Relaxed structures: Au6In2Sn

Films of Au6In2Sn with (100) faces were cut to different thicknesses. Each has the bulk's composition, and bare surfaces. Indices refer to the conventional cell of the ordered crystal (C2/m). The in-plane lattice was held at the bulk's, and all atoms relaxed.

Au6In2Sn (C2/m), relaxed in PBEsol:
{"group": "C2/m", "cell": {"a": 4.931, "b": 16.038, "c": 4.929, "beta": 118.23}, "sites": [["Au", "4i", 0.1666, 0.5, 0.833], ["Au", "8j", 0.1674, 0.1673, 0.3322], ["In", "4g", 0, 0.3331, 0], ["Sn", "2c", 0, 0, 0.5]]}

The (100) surface of Au6In2Sn (C2/m), 4.3 Å film, relaxed in PBEsol:
18
Lattice="16.0384 0 0 0 4.9286 0 0 0 16.6268" pbc="T T F"
Sn 8.019 2.04 6.408
In 2.65 3.183 6.944
Au 5.522 3.211 6.878
Au 10.516 3.211 6.878
In 13.389 3.183 6.944
Au 0 4.19 7.395
Au 8.019 4.628 7.854
Au 5.389 0.718 8.22
Au 10.65 0.718 8.22
Au 2.631 0.712 8.407
Au 13.408 0.712 8.407
Au 0 1.731 8.773
Au 8.019 2.169 9.232
Au 2.497 3.148 9.749
Au 13.542 3.148 9.749
In 5.369 3.176 9.683
In 10.669 3.176 9.683
Sn 0 4.319 10.219

The (100) surface of Au6In2Sn (C2/m), 6.5 Å film, relaxed in PBEsol:
27
Lattice="16.0384 0 0 0 4.9286 0 0 0 18.7991" pbc="T T F"
Au 0 4.91 6.648
Au 5.948 2.799 6.935
Au 10.09 2.799 6.935
In 2.642 3.788 7.149
In 13.397 3.788 7.149
Sn 8.019 1.118 7.292
Au 5.032 0.254 7.821
Au 11.006 0.254 7.821
Au 0 2.479 7.798
Au 2.491 1.353 8.56
Au 13.548 1.353 8.56
Au 8.019 3.776 8.699
Sn 0 0.132 9.4
In 4.917 2.597 9.4
In 11.122 2.597 9.4
Au 8.019 1.417 10.1
Au 2.491 3.84 10.239
Au 13.548 3.84 10.239
Au 5.032 0.01 10.978
Au 11.006 0.01 10.978
Au 0 2.714 11.001
Sn 8.019 4.075 11.507
In 2.642 1.405 11.65
In 13.397 1.405 11.65
Au 5.948 2.394 11.865
Au 10.09 2.394 11.865
Au 0 0.283 12.151

The (100) surface of Au6In2Sn (C2/m), 6.5 Å film, relaxed in r2SCAN:
27
Lattice="16.8432 0 0 0 4.9195 0 0 0 18.7991" pbc="T T F"
Au 0 0.357 6.486
In 2.555 3.856 6.681
In 14.289 3.856 6.681
Au 6.178 2.761 7.245
Au 10.665 2.761 7.245
Sn 8.422 1.279 7.372
Au 0 2.828 7.589
Au 4.795 0.151 7.857
Au 12.048 0.151 7.857
Au 2.296 1.415 8.279
Au 14.547 1.415 8.279
Au 8.422 3.829 8.658
Sn 0 0.132 9.4
In 4.551 2.592 9.4
In 12.293 2.592 9.4
Au 8.422 1.355 10.141
Au 2.296 3.768 10.52
Au 14.547 3.768 10.52
Au 4.795 0.113 10.942
Au 12.048 0.113 10.942
Au 0 2.355 11.21
Sn 8.422 3.904 11.427
Au 6.178 2.423 11.554
Au 10.665 2.423 11.554
In 2.555 1.327 12.118
In 14.289 1.327 12.118
Au 0 4.826 12.313

The (100) surface of Au6In2Sn (C2/m), 8.7 Å film, relaxed in PBEsol:
36
Lattice="16.0384 0 0 0 4.9286 0 0 0 20.9715" pbc="T T F"
Au 5.36 2.716 6.745
Au 10.678 2.716 6.745
Au 0 4.269 6.939
Sn 8.019 1.876 6.992
In 2.745 3.733 7.136
In 13.293 3.733 7.136
Au 5.302 0.244 7.948
Au 10.736 0.244 7.948
Au 0 1.846 8.143
Au 8.019 4.376 8.254
Au 2.723 1.286 8.488
Au 13.316 1.286 8.488
In 5.304 2.723 9.534
In 10.734 2.723 9.534
Sn 0 4.533 9.735
Au 8.019 1.919 9.855
Au 2.689 3.761 10.096
Au 13.35 3.761 10.096
Au 5.331 0.266 10.875
Au 10.708 0.266 10.875
Au 0 2.108 11.117
Sn 8.019 4.422 11.237
In 2.715 1.304 11.438
In 13.323 1.304 11.438
Au 5.297 2.741 12.484
Au 10.742 2.741 12.484
Au 0 4.58 12.718
Au 8.019 2.181 12.829
Au 2.717 3.783 13.024
Au 13.321 3.783 13.024
In 5.274 0.294 13.835
In 10.764 0.294 13.835
Sn 0 2.151 13.979
Au 8.019 4.687 14.033
Au 2.659 1.311 14.226
Au 13.379 1.311 14.226
